Relaxed structures: ScCoIn5

In ScCoIn5, one Co atom in 4 was replaced by Fe, Ni or Cu. All runs used one cell of 28 atoms, in which the atoms and the lattice relaxed.

ScCoIn5 (P4/mmm), relaxed in r2SCAN:
{"group": "P4/mmm", "cell": {"a": 4.482, "c": 7.296}, "sites": [["Co", "1b", 0, 0, 0.5], ["In", "1c", 0.5, 0.5, 0], ["In", "4i", 0, 0.5, 0.3018], ["Sc", "1a", 0, 0, 0]]}

ScCoIn5 (P4/mmm), relaxed in PBEsol:
{"group": "P4/mmm", "cell": {"a": 4.448, "c": 7.242}, "sites": [["Co", "1b", 0, 0, 0.5], ["In", "1c", 0.5, 0.5, 0], ["In", "4i", 0, 0.5, 0.3011], ["Sc", "1a", 0, 0, 0]]}

ScCoIn5 (P4/mmm), relaxed in HSE06:
{"group": "P4/mmm", "cell": {"a": 4.471, "c": 7.315}, "sites": [["Co", "1b", 0, 0, 0.5], ["In", "1c", 0.5, 0.5, 0], ["In", "4i", 0, 0.5, 0.3025], ["Sc", "1a", 0, 0, 0]]}

Fe substituting for Co in ScCoIn5 (P4/mmm), 1 in 4, spin-polarized, relaxed in r2SCAN (doubtful):
{"group": "I4/mmm", "cell": {"a": 9.001, "c": 14.632}, "sites": [["Co", "2b", 0, 0, 0.5], ["Co", "4c", 0, 0.5, 0], ["Fe", "2a", 0, 0, 0], ["In", "8f", 0.25, 0.25, 0.25], ["In", "16n", 0, 0.2499, 0.401], ["In", "16n", 0, 0.2522, 0.1003], ["Sc", "4d", 0, 0.5, 0.25], ["Sc", "4e", 0, 0, 0.2523]]}

Fe substituting for Co in ScCoIn5 (P4/mmm), 1 in 4, spin-polarized, relaxed in PBEsol:
{"group": "I4/mmm", "cell": {"a": 8.893, "c": 14.519}, "sites": [["Co", "2b", 0, 0, 0.5], ["Co", "4c", 0, 0.5, 0], ["Fe", "2a", 0, 0, 0], ["In", "8f", 0.25, 0.25, 0.25], ["In", "16n", 0, 0.2498, 0.0994], ["In", "16n", 0, 0.2504, 0.4007], ["Sc", "4d", 0, 0.5, 0.25], ["Sc", "4e", 0, 0, 0.2504]]}

Ni substituting for Co in ScCoIn5 (P4/mmm), 1 in 4, relaxed in r2SCAN:
{"group": "I4/mmm", "cell": {"a": 8.98, "c": 14.574}, "sites": [["Co", "2b", 0, 0, 0.5], ["Co", "4c", 0, 0.5, 0], ["In", "8f", 0.25, 0.25, 0.25], ["In", "16n", 0, 0.2494, 0.4007], ["In", "16n", 0, 0.2516, 0.0996], ["Ni", "2a", 0, 0, 0], ["Sc", "4d", 0, 0.5, 0.25], ["Sc", "4e", 0, 0, 0.249]]}

Ni substituting for Co in ScCoIn5 (P4/mmm), 1 in 4, relaxed in PBEsol:
{"group": "I4/mmm", "cell": {"a": 8.913, "c": 14.467}, "sites": [["Co", "2b", 0, 0, 0.5], ["Co", "4c", 0, 0.5, 0], ["In", "8f", 0.25, 0.25, 0.25], ["In", "16n", 0, 0.2494, 0.4003], ["In", "16n", 0, 0.2515, 0.1], ["Ni", "2a", 0, 0, 0], ["Sc", "4d", 0, 0.5, 0.25], ["Sc", "4e", 0, 0, 0.2491]]}

Ni substituting for Co in ScCoIn5 (P4/mmm), 1 in 4, relaxed in HSE06:
{"group": "I4/mmm", "cell": {"a": 8.964, "c": 14.602}, "sites": [["Co", "2b", 0, 0, 0.5], ["Co", "4c", 0, 0.5, 0], ["In", "8f", 0.25, 0.25, 0.25], ["In", "16n", 0, 0.2492, 0.4009], ["In", "16n", 0, 0.252, 0.0993], ["Ni", "2a", 0, 0, 0], ["Sc", "4d", 0, 0.5, 0.25], ["Sc", "4e", 0, 0, 0.2484]]}

Cu substituting for Co in ScCoIn5 (P4/mmm), 1 in 4, relaxed in r2SCAN:
{"group": "I4/mmm", "cell": {"a": 9.015, "c": 14.595}, "sites": [["Co", "2b", 0, 0, 0.5], ["Co", "4c", 0, 0.5, 0], ["Cu", "2a", 0, 0, 0], ["In", "8f", 0.25, 0.25, 0.25], ["In", "16n", 0, 0.2486, 0.4004], ["In", "16n", 0, 0.2548, 0.1006], ["Sc", "4d", 0, 0.5, 0.25], ["Sc", "4e", 0, 0, 0.2474]]}

Cu substituting for Co in ScCoIn5 (P4/mmm), 1 in 4, relaxed in PBEsol:
{"group": "I4/mmm", "cell": {"a": 8.947, "c": 14.489}, "sites": [["Co", "2b", 0, 0, 0.5], ["Co", "4c", 0, 0.5, 0], ["Cu", "2a", 0, 0, 0], ["In", "8f", 0.25, 0.25, 0.25], ["In", "16n", 0, 0.2487, 0.4001], ["In", "16n", 0, 0.2545, 0.101], ["Sc", "4d", 0, 0.5, 0.25], ["Sc", "4e", 0, 0, 0.2478]]}

Cu substituting for Co in ScCoIn5 (P4/mmm), 1 in 4, relaxed in HSE06:
{"group": "I4/mmm", "cell": {"a": 9.006, "c": 14.617}, "sites": [["Co", "2b", 0, 0, 0.5], ["Co", "4c", 0, 0.5, 0], ["Cu", "2a", 0, 0, 0], ["In", "8f", 0.25, 0.25, 0.25], ["In", "16n", 0, 0.2483, 0.4005], ["In", "16n", 0, 0.2559, 0.1005], ["Sc", "4d", 0, 0.5, 0.25], ["Sc", "4e", 0, 0, 0.2457]]}
